Relaxed structures from a DFT study of P on O's site in ZrO2 (P42/nmc)

They can include metastable forms and reference structures, such as a clean host or a free molecule. Learned potentials proposed many of the starting structures, and made any amorphous part.

A periodic cell (O39PZr20, charge -1), relaxed in r2SCAN:
60
Lattice="3.6008 7.2017 -5.2272 3.6008 7.2017 5.2272 7.2017 -3.6008 -5.2272" pbc="T T T"
O 9.931 2.599 -8.116
O 8.212 4.528 -7.632
Zr 6.428 4.504 -6.604
Zr 9.979 4.437 -6.527
O 9.819 6.251 -5.598
O 9.897 2.642 -5.53
O 6.268 2.738 -5.493
O 6.349 6.219 -5.418
O 8.035 0.883 -4.987
O 8.123 4.451 -5.022
O 8.107 8.058 -4.993
O 4.363 4.474 -4.883
O 11.518 8.051 -4.903
Zr 8.088 6.259 -3.988
Zr 8.187 9.837 -3.977
Zr 11.748 9.89 -3.977
Zr 8.06 2.713 -3.935
Zr 11.721 6.27 -3.944
Zr 4.477 2.661 -3.829
Zr 8.329 -0.686 -3.713
Zr 4.641 6.091 -3.735
O 6.359 -0.72 -2.978
O 9.893 2.76 -2.975
O 9.874 6.175 -3.012
O 6.294 2.57 -2.91
O 9.927 9.975 -2.87
O 2.669 2.714 -2.804
O 6.373 6.314 -2.743
O 6.487 10.012 -2.739
O 7.953 4.42 -2.445
O 8.127 8.135 -2.417
O 4.474 0.943 -2.348
O 8.171 0.942 -2.293
O 11.651 8.048 -2.33
O 4.525 4.428 -2.245
O 4.583 8.216 -2.233
O 8.158 11.91 -2.23
Zr 9.833 4.494 -1.576
Zr 2.651 0.864 -1.289
Zr 6.295 0.871 -1.342
Zr 2.642 4.461 -1.303
Zr 6.378 8.135 -1.259
Zr 9.864 8.141 -1.302
Zr 6.314 4.534 -1.166
Zr 6.382 11.723 -1.24
O 9.427 6.339 -0.534
O 9.475 2.678 -0.437
O 6.234 2.667 -0.281
O 2.798 2.736 -0.175
O 6.256 6.368 -0.2
O 6.201 9.918 -0.194
P 0.598 0.918 0.296
O 7.877 4.503 0.314
O 4.424 8.085 0.267
O 8.027 8.183 0.266
O 4.583 4.508 0.361
Zr 4.578 6.308 1.347
Zr 8.182 6.314 1.265
O 6.381 6.319 2.398
O 4.537 8.078 2.761

A periodic cell (O39PZr20, charge +1), relaxed in r2SCAN:
60
Lattice="3.6008 7.2017 -5.2272 3.6008 7.2017 5.2272 7.2017 -3.6008 -5.2272" pbc="T T T"
O 9.646 2.609 -7.947
O 8.055 4.536 -7.701
Zr 6.314 4.45 -6.571
Zr 9.85 4.481 -6.516
O 6.774 6.222 -5.756
O 6.132 2.661 -5.605
O 9.922 6.27 -5.46
O 10.034 2.667 -5.417
O 13.402 9.874 -5.381
O 4.508 4.517 -5.059
O 8.232 8.146 -5.055
O 8.101 1.067 -4.995
O 8.172 4.382 -5.048
O 11.663 8.099 -4.947
Zr 4.515 2.64 -4.007
Zr 8.01 6.249 -3.999
Zr 8 9.893 -3.958
Zr 11.587 9.992 -4.018
Zr 8.014 -0.586 -3.874
Zr 11.662 6.36 -3.923
Zr 8.225 2.801 -3.811
Zr 4.196 6.015 -3.713
O 6.2 6.004 -3.067
O 2.656 2.416 -2.96
O 6.317 2.847 -3.016
O 9.888 6.114 -2.852
O 9.849 9.812 -2.939
O 6.258 9.955 -2.858
O 6.349 -0.937 -2.782
O 10.041 2.892 -2.786
O 4.76 0.947 -2.521
O 7.981 7.975 -2.474
O 4.319 4.34 -2.369
O 8.057 4.496 -2.41
O 8.143 11.751 -2.44
O 8.166 1.041 -2.345
O 4.451 7.85 -2.282
O 11.617 7.89 -2.322
Zr 3.047 0.928 -1.392
Zr 6.196 4.492 -1.436
Zr 9.77 8.09 -1.402
Zr 2.537 4.525 -1.256
Zr 6.228 8.141 -1.29
Zr 6.407 11.75 -1.305
Zr 6.397 0.872 -1.231
Zr 9.706 4.547 -1.246
O 6.447 2.718 -0.366
O 6.215 6.298 -0.403
O 2.861 2.797 -0.312
O 6.291 9.958 -0.299
O 9.917 6.399 -0.183
O 8.005 8.069 0.145
O 4.659 4.446 0.226
O 8.096 4.59 0.19
P 1.197 0.828 0.335
O 4.527 8.122 0.384
Zr 4.572 6.22 1.187
Zr 8.146 6.35 1.312
O 6.308 6.575 2.227
O 4.569 8.099 3.853

A periodic cell (O39PZr20, charge +3), relaxed in r2SCAN:
60
Lattice="3.6008 7.2017 -5.2272 3.6008 7.2017 5.2272 7.2017 -3.6008 -5.2272" pbc="T T T"
O 9.726 2.565 -7.935
O 8.105 4.534 -7.728
Zr 6.355 4.376 -6.533
Zr 9.884 4.559 -6.482
O 6.8 6.179 -5.796
O 6.256 2.614 -5.461
O 10.029 2.714 -5.467
O 9.953 6.365 -5.437
O 13.587 10.047 -5.327
O 8.212 4.405 -5.051
O 8.146 8.189 -5.122
O 4.582 4.546 -5.046
O 8.232 0.975 -4.925
O 11.731 8.206 -4.939
Zr 4.5 2.663 -3.983
Zr 8.055 6.288 -4.035
Zr 11.661 10.046 -3.979
Zr 8.146 2.762 -3.871
Zr 11.712 6.421 -3.915
Zr 8.108 9.823 -3.841
Zr 8.118 -0.604 -3.676
Zr 4.331 6.123 -3.683
O 6.251 6.175 -3.059
O 6.311 2.777 -2.879
O 9.876 6.16 -2.865
O 6.347 -0.925 -2.752
O 2.708 2.523 -2.809
O 9.961 2.854 -2.797
O 9.905 9.848 -2.833
O 6.339 9.993 -2.71
O 4.778 0.92 -2.57
O 7.993 4.532 -2.497
O 8.025 8.024 -2.466
O 4.375 4.423 -2.415
O 8.202 11.803 -2.438
O 8.174 1.026 -2.293
O 11.62 7.897 -2.293
O 4.479 8.004 -2.327
Zr 3.064 0.743 -1.576
Zr 6.226 4.472 -1.44
Zr 9.627 4.603 -1.367
Zr 9.79 8.058 -1.363
Zr 2.573 4.537 -1.275
Zr 6.466 11.821 -1.26
Zr 6.396 0.984 -1.211
Zr 6.232 8.153 -1.222
O 5.957 6.222 -0.448
O 6.332 2.782 -0.204
O 9.863 6.385 -0.186
O 6.302 10.008 -0.189
P 1.194 0.976 0.046
O 2.272 2.275 -0.018
O 8.037 4.594 0.105
O 7.946 8.06 0.143
O 4.186 4.258 0.204
O 4.523 8.155 0.426
Zr 4.479 6.159 1.148
Zr 8.237 6.323 1.301
O 6.322 6.571 2.118
O 4.505 8.112 3.654

A periodic cell (O39PZr20, atomic moments summing to 0.7 μB), relaxed in r2SCAN:
60
Lattice="3.6008 7.2017 -5.2272 3.6008 7.2017 5.2272 7.2017 -3.6008 -5.2272" pbc="T T T"
O 9.923 2.637 -8.014
O 8.231 4.557 -7.669
Zr 6.436 4.513 -6.625
Zr 9.981 4.41 -6.474
O 10.05 6.288 -5.632
O 9.905 2.617 -5.462
O 6.356 2.75 -5.499
O 6.309 6.213 -5.437
O 13.526 9.963 -5.439
O 8.046 0.87 -4.967
O 8.185 4.508 -5.05
O 8.142 8.006 -5.031
O 4.409 4.377 -4.895
O 11.753 8.139 -4.91
Zr 8.036 2.733 -3.96
Zr 11.692 6.268 -4
Zr 8.16 9.766 -3.994
Zr 7.979 6.273 -3.93
Zr 11.762 9.909 -3.916
Zr 4.423 2.617 -3.8
Zr 4.512 6.025 -3.807
Zr 8.311 -0.646 -3.592
O 9.846 6.139 -3.08
O 6.311 -0.595 -3.039
O 6.273 2.615 -2.89
O 9.843 2.78 -2.92
O 9.909 9.986 -2.868
O 2.626 2.708 -2.776
O 6.241 6.349 -2.79
O 6.527 10.083 -2.696
O 7.908 4.476 -2.482
O 8.094 8.095 -2.445
O 4.452 0.985 -2.341
O 8.177 1.004 -2.253
O 4.467 4.419 -2.253
O 11.625 8.056 -2.328
O 4.552 8.377 -2.221
O 8.163 12.003 -2.19
Zr 9.803 4.54 -1.622
Zr 2.642 0.797 -1.383
Zr 6.264 0.874 -1.363
Zr 9.844 8.172 -1.302
Zr 2.591 4.404 -1.247
Zr 6.264 4.458 -1.205
Zr 6.325 8.091 -1.24
Zr 6.39 11.722 -1.182
O 9.414 6.349 -0.594
O 6.243 2.639 -0.247
O 6.286 6.281 -0.226
O 6.205 9.886 -0.176
O 2.696 2.625 -0.119
O 7.99 4.422 0.204
O 4.487 8.025 0.248
O 8.031 8.172 0.245
P 0.604 0.987 0.281
O 4.519 4.44 0.355
Zr 8.176 6.255 1.183
Zr 4.515 6.254 1.355
O 6.393 6.329 2.351
O 4.51 8.06 2.733

A periodic cell (O39PZr20, charge +2, atomic moments summing to 0.7 μB), relaxed in r2SCAN:
60
Lattice="3.6008 7.2017 -5.2272 3.6008 7.2017 5.2272 7.2017 -3.6008 -5.2272" pbc="T T T"
O 9.665 2.58 -7.917
O 8.069 4.526 -7.713
Zr 6.311 4.448 -6.584
Zr 9.857 4.485 -6.507
O 6.77 6.22 -5.753
O 6.104 2.665 -5.617
O 9.947 6.3 -5.455
O 10.029 2.664 -5.4
O 13.498 9.97 -5.326
O 8.184 4.394 -5.058
O 4.527 4.553 -5.055
O 8.212 8.166 -5.096
O 8.083 1.099 -5.007
O 11.742 8.132 -4.964
Zr 4.527 2.645 -4.033
Zr 8.033 6.261 -4.009
Zr 11.62 10.007 -4.002
Zr 8.025 -0.531 -3.858
Zr 11.698 6.374 -3.932
Zr 7.984 9.859 -3.909
Zr 8.241 2.817 -3.815
Zr 4.253 6.037 -3.648
O 6.327 2.85 -3.017
O 6.226 6.034 -3.048
O 2.679 2.405 -2.941
O 9.902 6.117 -2.864
O 9.86 9.81 -2.943
O 6.366 -0.954 -2.78
O 10.049 2.907 -2.763
O 6.231 9.895 -2.831
O 4.795 0.936 -2.551
O 7.998 7.981 -2.483
O 8.128 11.731 -2.455
O 8.19 1.054 -2.352
O 4.32 4.337 -2.39
O 8.051 4.515 -2.437
O 4.448 7.813 -2.261
O 11.637 7.872 -2.321
Zr 3.091 0.868 -1.469
Zr 6.204 4.466 -1.437
Zr 9.793 8.091 -1.407
Zr 9.683 4.584 -1.292
Zr 6.232 8.131 -1.27
Zr 6.416 11.799 -1.251
Zr 6.424 0.893 -1.229
Zr 2.557 4.497 -1.23
O 6.152 6.251 -0.394
O 6.463 2.722 -0.35
O 6.32 9.969 -0.284
O 2.64 2.68 -0.224
O 9.93 6.392 -0.178
O 7.986 8.043 0.137
O 4.516 4.371 0.183
O 8.092 4.592 0.157
P 1.228 0.881 0.297
O 4.543 8.12 0.402
Zr 4.562 6.185 1.16
Zr 8.177 6.332 1.301
O 6.316 6.545 2.222
O 4.578 8.094 3.88

A periodic cell (O39PZr20, charge +5), relaxed in r2SCAN:
60
Lattice="3.6008 7.2017 -5.2272 3.6008 7.2017 5.2272 7.2017 -3.6008 -5.2272" pbc="T T T"
O 9.853 2.767 -8.166
O 7.983 4.497 -7.563
Zr 9.919 4.515 -6.551
Zr 6.25 4.639 -6.438
O 9.77 2.676 -5.558
O 10.159 6.374 -5.594
O 6.271 2.773 -5.416
O 6.126 6.51 -5.295
O 8.187 8.17 -5.055
O 7.955 0.881 -5.006
O 4.404 4.516 -4.988
O 8.09 4.642 -5.009
O 12 8.245 -5.006
P 6.569 -2.693 -4.687
Zr 4.5 2.658 -3.951
Zr 7.997 2.745 -4.03
Zr 11.794 6.299 -4.047
Zr 7.978 6.428 -3.937
Zr 8.074 9.883 -3.859
Zr 8.178 -0.748 -3.721
Zr 4.545 6.193 -3.739
Zr 11.55 9.796 -3.706
O 6.265 -0.969 -2.955
O 9.88 2.693 -2.993
O 9.868 6.315 -3.033
O 2.762 2.746 -2.78
O 6.232 2.67 -2.791
O 6.305 6.249 -2.7
O 9.792 9.802 -2.697
O 6.366 10.001 -2.708
O 7.96 4.435 -2.466
O 4.519 0.855 -2.401
O 8.12 0.905 -2.388
O 4.441 4.559 -2.38
O 8.044 8.043 -2.387
O 4.607 8.117 -2.362
O 11.647 8.07 -2.396
O 8.136 11.759 -2.4
Zr 9.887 4.522 -2.046
Zr 2.758 0.961 -1.411
Zr 6.19 4.44 -1.365
Zr 6.35 0.995 -1.267
Zr 9.847 8.18 -1.297
Zr 6.366 11.607 -1.301
Zr 2.589 4.41 -1.237
Zr 6.29 7.964 -1.231
O 10.468 3.225 -0.411
O 10.38 5.818 -0.391
O 6.35 9.794 -0.18
O 2.457 2.546 -0.092
O 6.46 2.79 -0.099
O 6.396 6.116 -0.073
O 4.367 4.391 0.183
O 4.502 7.987 0.175
O 8.274 7.968 0.227
O 8.591 4.47 0.427
Zr 4.515 6.192 1.245
Zr 7.956 6.336 1.503
O 6.232 6.341 2.534
O 4.613 8.188 2.644

A periodic cell (O39PZr20, charge +4, atomic moments summing to 0.6 μB), relaxed in r2SCAN:
60
Lattice="3.6008 7.2017 -5.2272 3.6008 7.2017 5.2272 7.2017 -3.6008 -5.2272" pbc="T T T"
O 9.795 2.591 -8.036
O 7.999 4.527 -7.594
Zr 9.885 4.493 -6.514
Zr 6.236 4.639 -6.448
O 10.113 6.344 -5.691
O 13.919 10.012 -5.693
O 9.872 2.718 -5.496
O 6.29 2.744 -5.428
O 6.146 6.513 -5.351
O 8.059 0.972 -5.039
O 4.508 4.483 -5.005
O 8.052 4.618 -5.019
O 8.245 8.174 -4.991
O 11.834 8.199 -4.987
P 6.585 -2.311 -4.388
Zr 4.491 2.706 -3.974
Zr 7.96 2.782 -3.998
Zr 11.743 6.265 -3.978
Zr 4.409 6.328 -3.865
Zr 7.977 6.399 -3.895
Zr 8.138 9.931 -3.885
Zr 8.403 -0.642 -3.82
Zr 11.583 9.829 -3.746
O 6.322 -1.211 -3.227
O 9.822 2.676 -2.985
O 9.855 6.156 -3.049
O 2.766 2.664 -2.806
O 6.217 2.661 -2.767
O 6.245 6.297 -2.77
O 9.84 9.8 -2.714
O 6.454 9.883 -2.708
O 4.423 4.545 -2.457
O 4.599 0.693 -2.35
O 8.097 0.861 -2.361
O 7.944 4.456 -2.444
O 11.626 7.996 -2.409
O 8.123 11.741 -2.431
O 8.107 7.961 -2.331
O 4.527 8.061 -2.322
Zr 9.841 4.393 -1.801
Zr 2.794 0.95 -1.41
Zr 6.136 4.523 -1.42
Zr 2.619 4.506 -1.323
Zr 6.279 8.047 -1.274
Zr 9.874 8.149 -1.28
Zr 6.372 11.71 -1.251
Zr 6.396 1.068 -1.176
O 10.387 5.958 -0.391
O 6.338 9.861 -0.18
O 2.585 2.598 -0.142
O 6.47 2.891 -0.1
O 6.376 6.165 -0.117
O 4.391 4.438 0.15
O 4.561 8.031 0.238
O 8.243 8.008 0.253
O 8.639 4.552 0.369
Zr 4.438 6.228 1.247
Zr 7.845 6.36 1.432
O 6.187 6.336 2.498
O 4.556 8.133 2.797

A periodic cell (O39PZr20, charge +7), relaxed in r2SCAN:
60
Lattice="3.6008 7.2017 -5.2272 3.6008 7.2017 5.2272 7.2017 -3.6008 -5.2272" pbc="T T T"
O 9.919 3.29 -8.369
O 9.909 5.691 -8.355
O 7.876 4.498 -7.563
Zr 6.173 4.577 -6.467
Zr 9.681 4.519 -6.353
O 9.752 2.651 -5.504
O 9.997 6.426 -5.456
O 6.973 -1.559 -5.323
O 6.289 2.787 -5.323
O 6.241 6.407 -5.325
O 14.217 10.557 -5.34
O 7.95 0.889 -5.098
O 4.351 4.449 -5.077
O 8.146 8.23 -5.119
O 11.931 8.287 -5.095
O 8.165 4.608 -4.917
P 6.411 -2.711 -4.286
Zr 11.818 6.271 -4.055
Zr 4.5 2.566 -4.037
Zr 8.12 6.504 -3.96
Zr 7.96 2.734 -3.903
Zr 8.25 -0.677 -3.799
Zr 4.72 6.096 -3.827
Zr 8.064 9.942 -3.836
Zr 11.496 9.821 -3.723
O 4.883 8.091 -3.135
O 9.896 2.62 -2.81
O 9.869 6.388 -2.751
O 2.824 2.639 -2.718
O 6.105 2.724 -2.684
O 6.441 6.147 -2.694
O 9.798 9.785 -2.636
O 6.345 10.059 -2.618
O 7.976 0.887 -2.456
O 8.009 8.123 -2.487
O 11.794 8.163 -2.485
O 8.146 11.734 -2.473
O 4.637 0.652 -2.429
O 4.341 4.716 -2.377
O 8.015 4.269 -2.327
Zr 9.915 4.504 -1.81
Zr 2.848 0.904 -1.427
Zr 6.145 4.502 -1.363
Zr 6.231 8.021 -1.443
Zr 9.899 8.172 -1.327
Zr 6.348 11.653 -1.323
Zr 6.363 1.125 -1.152
Zr 2.621 4.323 -1.179
O 2.539 2.565 -0.053
O 6.328 6.214 -0.09
O 4.416 8.029 -0.123
O 6.302 9.736 -0.13
O 6.405 2.856 0.015
O 4.371 4.432 0.157
O 8.338 7.922 0.151
O 8.52 4.48 0.384
Zr 4.437 6.279 1.181
Zr 7.838 6.319 1.428
O 6.159 6.394 2.505
O 4.521 8.179 2.485

A periodic cell (O39PZr20, charge +6, atomic moments summing to 0.6 μB), relaxed in r2SCAN:
60
Lattice="3.6008 7.2017 -5.2272 3.6008 7.2017 5.2272 7.2017 -3.6008 -5.2272" pbc="T T T"
O 9.87 3.276 -8.473
O 7.897 4.483 -7.58
Zr 9.897 4.51 -6.489
Zr 6.214 4.59 -6.455
O 9.799 2.648 -5.6
O 10.118 6.393 -5.618
O 6.807 -1.387 -5.513
O 6.292 2.752 -5.373
O 6.199 6.443 -5.315
O 8.196 8.175 -5.059
O 11.93 8.283 -5.056
O 8.002 0.877 -5.029
O 4.387 4.485 -5.005
O 8.17 4.607 -5.01
P 6.428 -2.676 -4.427
Zr 4.511 2.615 -4.009
Zr 7.995 2.762 -3.999
Zr 11.8 6.275 -4.026
Zr 8.059 6.405 -3.944
Zr 8.217 -0.777 -3.781
Zr 4.635 6.199 -3.825
Zr 8.07 9.874 -3.829
Zr 11.48 9.848 -3.74
O 6.242 -1.452 -3.215
O 9.851 2.652 -2.901
O 9.912 6.377 -2.938
O 2.845 2.686 -2.722
O 6.166 2.73 -2.726
O 6.361 6.24 -2.736
O 9.779 9.775 -2.656
O 6.358 10.002 -2.675
O 7.99 4.438 -2.467
O 4.621 0.666 -2.409
O 8.012 0.823 -2.429
O 4.344 4.758 -2.361
O 8.049 8.049 -2.398
O 4.638 8.108 -2.41
O 11.768 8.186 -2.43
O 8.119 11.737 -2.411
Zr 9.909 4.532 -1.882
Zr 2.812 0.894 -1.442
Zr 6.152 4.502 -1.411
Zr 6.295 7.997 -1.272
Zr 9.895 8.128 -1.316
Zr 6.328 11.627 -1.323
Zr 6.37 1.095 -1.168
Zr 2.603 4.3 -1.159
O 10.549 3.312 -0.293
O 2.482 2.477 -0.055
O 6.319 6.161 -0.096
O 6.315 9.799 -0.149
O 6.404 2.86 -0.038
O 4.336 4.379 0.195
O 4.439 8.019 0.167
O 8.27 7.959 0.199
O 8.482 4.481 0.324
Zr 4.433 6.205 1.225
Zr 7.844 6.299 1.428
O 6.165 6.352 2.504
O 4.593 8.215 2.651

A periodic cell (O39PZr20, charge +5), relaxed in r2SCAN:
60
Lattice="3.6008 7.2017 -5.2272 3.6008 7.2017 5.2272 7.2017 -3.6008 -5.2272" pbc="T T T"
O 9.893 3.024 -8.294
O 7.979 4.541 -7.557
Zr 9.933 4.528 -6.535
Zr 6.251 4.616 -6.458
O 9.856 2.659 -5.591
O 10.227 6.406 -5.58
O 6.288 2.773 -5.403
O 6.174 6.467 -5.296
O 8.196 8.164 -5.056
O 8 0.901 -4.981
O 4.4 4.526 -4.993
O 8.173 4.628 -5
O 12.11 8.29 -4.964
P 6.576 -2.584 -4.658
Zr 4.485 2.657 -3.96
Zr 7.997 2.75 -4.001
Zr 11.811 6.325 -4.046
Zr 7.981 6.422 -3.935
Zr 8.108 9.855 -3.824
Zr 8.168 -0.765 -3.685
Zr 4.574 6.178 -3.749
Zr 11.567 9.834 -3.726
O 9.885 2.712 -2.961
O 9.884 6.359 -3.041
O 6.234 -0.862 -2.887
O 6.216 2.699 -2.793
O 2.775 2.769 -2.746
O 6.313 6.272 -2.697
O 9.814 9.823 -2.684
O 6.378 10.014 -2.704
O 7.958 4.461 -2.462
O 4.479 0.884 -2.41
O 8.118 0.935 -2.358
O 4.41 4.627 -2.367
O 8.065 8.054 -2.379
O 11.696 8.142 -2.376
O 4.625 8.165 -2.363
O 8.144 11.762 -2.404
Zr 9.889 4.575 -2.028
Zr 2.722 0.93 -1.413
Zr 6.178 4.44 -1.363
Zr 6.305 0.97 -1.311
Zr 9.877 8.159 -1.278
Zr 6.364 11.606 -1.313
Zr 2.582 4.328 -1.168
Zr 6.302 7.969 -1.222
O 10.607 3.386 -0.374
O 10.258 5.954 -0.428
O 6.354 9.798 -0.172
O 2.397 2.486 -0.073
O 6.484 2.784 -0.106
O 6.382 6.108 -0.078
O 4.367 4.344 0.189
O 4.52 7.997 0.178
O 8.248 7.99 0.229
O 8.601 4.5 0.416
Zr 4.477 6.185 1.211
Zr 7.936 6.352 1.507
O 6.203 6.358 2.517
O 4.605 8.244 2.639

A periodic cell (O39PZr20, charge +5), relaxed in r2SCAN:
60
Lattice="3.6008 7.2017 -5.2272 3.6008 7.2017 5.2272 7.2017 -3.6008 -5.2272" pbc="T T T"
O 9.903 2.622 -8.028
O 8.134 4.478 -7.716
Zr 6.346 4.511 -6.553
Zr 9.924 4.57 -6.435
O 6.273 2.689 -5.46
O 9.898 2.68 -5.487
O 6.303 6.309 -5.461
O 13.519 9.955 -5.428
O 9.907 6.37 -5.335
O 6.805 -1.489 -5.212
O 8.095 8.185 -5.167
O 4.511 4.439 -5.051
O 8.107 4.521 -5.114
O 8.065 0.857 -4.993
O 11.787 8.102 -4.995
Zr 4.51 2.571 -3.963
Zr 8.013 2.728 -4.026
Zr 8.031 6.325 -3.97
Zr 11.766 9.951 -3.981
Zr 4.473 6.117 -3.881
Zr 11.686 6.355 -3.91
Zr 8.188 9.834 -3.819
Zr 8.151 -0.604 -3.472
O 9.844 2.843 -2.912
O 6.22 6.392 -2.862
O 6.287 2.636 -2.833
O 9.944 9.839 -2.777
O 6.298 -0.851 -2.682
O 2.682 2.508 -2.73
O 9.86 6.146 -2.707
O 6.419 10.006 -2.696
O 4.676 0.869 -2.587
O 7.813 4.528 -2.622
O 4.434 4.402 -2.485
O 8.108 8.061 -2.503
O 8.169 11.79 -2.454
O 11.677 8.008 -2.423
O 8.184 1.019 -2.295
O 4.515 8.26 -2.258
Zr 9.473 4.363 -1.569
Zr 3.046 0.763 -1.525
Zr 6.159 4.429 -1.35
Zr 2.633 4.569 -1.386
Zr 9.904 8.15 -1.385
Zr 6.313 7.996 -1.308
Zr 6.354 0.96 -1.228
Zr 6.438 11.638 -1.187
O 6.007 6.195 -0.285
P 0.846 1.13 -0.076
O 6.345 2.739 -0.146
O 6.363 9.791 -0.136
O 2.098 2.105 0.008
O 8.053 4.564 0.038
O 4.18 4.235 0.139
O 8.269 7.832 0.072
O 4.391 8.079 0.503
Zr 4.408 6.111 1.18
Zr 8.158 6.204 1.367
O 6.342 6.386 2.323
O 4.464 7.954 3.618

A periodic cell (O39PZr20, charge +3), relaxed in r2SCAN:
60
Lattice="3.6008 7.2017 -5.2272 3.6008 7.2017 5.2272 7.2017 -3.6008 -5.2272" pbc="T T T"
O 9.566 2.699 -7.821
O 8.003 4.64 -7.68
Zr 6.28 4.377 -6.554
Zr 9.844 4.553 -6.481
O 6.461 6.355 -5.694
O 6.205 2.625 -5.549
O 9.891 6.366 -5.436
O 9.927 2.74 -5.328
P 5.252 7.37 -5.169
O 13.463 9.989 -5.238
O 8.06 4.493 -5.066
O 8.171 8.178 -5.144
O 8.052 0.988 -4.959
O 4.509 4.526 -4.99
O 11.726 8.185 -5.022
Zr 4.551 2.621 -4.095
Zr 11.687 6.415 -4.014
Zr 8.076 9.874 -3.982
Zr 11.582 10.033 -3.984
Zr 8.161 -0.754 -3.858
Zr 8.157 2.801 -3.868
Zr 8.097 6.303 -3.945
Zr 4.136 6.016 -3.516
O 2.675 2.486 -3.036
O 6.196 6.214 -3.05
O 6.323 2.831 -2.944
O 6.339 9.793 -2.898
O 9.858 9.881 -2.863
O 6.379 -0.94 -2.788
O 9.956 6.085 -2.837
O 9.918 2.839 -2.733
O 4.793 0.966 -2.593
O 8.013 4.573 -2.456
O 8.116 7.938 -2.483
O 8.206 0.895 -2.414
O 4.402 7.945 -2.364
O 11.65 7.914 -2.365
O 8.13 11.812 -2.389
O 4.305 4.358 -2.309
Zr 3.071 1.141 -1.559
Zr 6.202 4.499 -1.388
Zr 6.279 8.093 -1.377
Zr 6.428 0.922 -1.304
Zr 9.675 4.507 -1.31
Zr 9.877 7.98 -1.344
Zr 6.402 11.83 -1.233
Zr 2.511 4.591 -1.146
O 6.078 6.298 -0.418
O 6.319 9.938 -0.358
O 6.36 2.739 -0.295
O 2.639 2.788 -0.275
O 10.105 6.194 -0.151
O 8.036 4.601 0.135
O 8.074 7.996 0.083
O 4.497 4.465 0.257
O 4.444 8.157 0.362
Zr 4.548 6.262 1.236
Zr 8.185 6.33 1.341
O 6.339 6.678 2.169
O 4.579 7.764 3.823

A periodic cell (O39PZr20, charge +3), relaxed in r2SCAN:
60
Lattice="3.6008 7.2017 -5.2272 3.6008 7.2017 5.2272 7.2017 -3.6008 -5.2272" pbc="T T T"
P 10.901 4.165 -8.955
O 10.113 2.895 -8.276
O 8.196 4.468 -7.642
Zr 6.354 4.432 -6.654
Zr 9.856 4.557 -6.304
O 9.944 2.679 -5.58
O 6.456 2.666 -5.535
O 6.224 6.249 -5.495
O 13.762 9.926 -5.538
O 9.94 6.399 -5.386
O 8.196 0.981 -5.029
O 8.143 4.58 -5.005
O 8.08 8.121 -5.027
O 11.828 8.14 -5.028
Zr 8.106 2.781 -3.953
Zr 4.825 5.713 -4.002
Zr 11.663 9.893 -3.975
Zr 4.497 2.501 -3.915
Zr 11.778 6.334 -3.941
Zr 8.198 6.381 -3.888
Zr 8.096 9.871 -3.896
Zr 8.113 -0.597 -3.837
O 6.319 2.695 -2.902
O 9.909 2.745 -2.928
O 9.918 9.92 -2.895
O 6.293 -0.684 -2.775
O 2.723 2.655 -2.816
O 6.375 6.303 -2.83
O 9.973 6.314 -2.833
O 6.339 9.942 -2.815
O 8.154 11.76 -2.456
O 4.535 0.939 -2.399
O 8.158 0.961 -2.401
O 4.506 4.41 -2.399
O 8.097 4.507 -2.43
O 8.157 8.108 -2.386
O 11.82 8.222 -2.428
O 4.449 8.265 -2.3
Zr 2.794 0.817 -1.378
Zr 9.861 4.487 -1.409
Zr 6.343 0.93 -1.315
Zr 6.332 4.483 -1.299
Zr 6.393 8.054 -1.29
Zr 10.01 8.08 -1.328
Zr 6.382 11.677 -1.323
Zr 2.717 4.337 -1.227
O 6.184 6.267 -0.275
O 10.083 6.303 -0.254
O 2.45 2.53 -0.182
O 6.377 2.711 -0.224
O 6.246 9.809 -0.227
O 8.13 11.37 0.025
O 4.407 4.391 0.201
O 8.137 4.503 0.155
O 8.126 7.997 0.178
O 4.41 8.108 0.349
Zr 4.523 6.246 1.288
Zr 8.213 6.218 1.317
O 6.394 6.293 2.316
O 4.541 8.041 3.037

A periodic cell (O39PZr20, charge +1), relaxed in r2SCAN:
60
Lattice="3.6008 7.2017 -5.2272 3.6008 7.2017 5.2272 7.2017 -3.6008 -5.2272" pbc="T T T"
O 9.78 2.608 -8.017
O 8.134 4.581 -7.676
Zr 6.379 4.47 -6.568
Zr 9.918 4.488 -6.514
O 6.573 6.217 -5.598
O 6.305 2.699 -5.51
O 9.988 2.661 -5.482
O 9.935 6.292 -5.542
O 13.369 9.836 -5.458
O 8.111 0.959 -4.994
O 4.496 4.44 -5.001
O 8.199 4.444 -5.037
O 8.181 8.092 -5.036
O 11.598 8.118 -4.953
Zr 8.035 6.254 -3.96
Zr 11.657 6.363 -3.97
Zr 8.131 9.872 -3.986
Zr 11.663 9.938 -3.983
Zr 4.474 2.629 -3.902
Zr 8.131 2.772 -3.896
Zr 8.22 -0.619 -3.757
Zr 4.348 6.011 -3.759
O 6.376 -0.786 -2.899
O 2.626 2.476 -2.888
O 6.301 2.706 -2.915
O 9.977 2.918 -2.875
O 9.893 6.057 -2.94
O 6.214 6.178 -2.915
O 9.9 9.899 -2.877
O 6.406 9.994 -2.803
O 4.653 0.921 -2.462
O 7.958 4.484 -2.454
O 8.063 8.02 -2.45
O 11.624 7.959 -2.36
O 8.18 11.838 -2.365
O 8.213 1.058 -2.322
O 4.383 4.345 -2.327
O 4.497 8.098 -2.337
Zr 2.982 0.887 -1.322
Zr 6.392 0.906 -1.312
Zr 2.566 4.489 -1.279
Zr 6.206 4.501 -1.325
Zr 9.629 4.518 -1.314
Zr 6.279 8.119 -1.294
Zr 9.82 8.13 -1.342
Zr 6.435 11.718 -1.285
O 6.303 2.705 -0.28
O 6.276 6.314 -0.321
O 9.659 6.385 -0.35
O 6.217 9.944 -0.264
O 2.86 2.769 -0.25
O 8.031 4.513 0.192
O 8.008 8.157 0.184
P 0.924 0.897 0.276
O 4.611 4.491 0.271
O 4.501 8.102 0.363
Zr 4.543 6.241 1.256
Zr 8.158 6.35 1.266
O 6.308 6.549 2.281
O 4.504 8.104 3.792
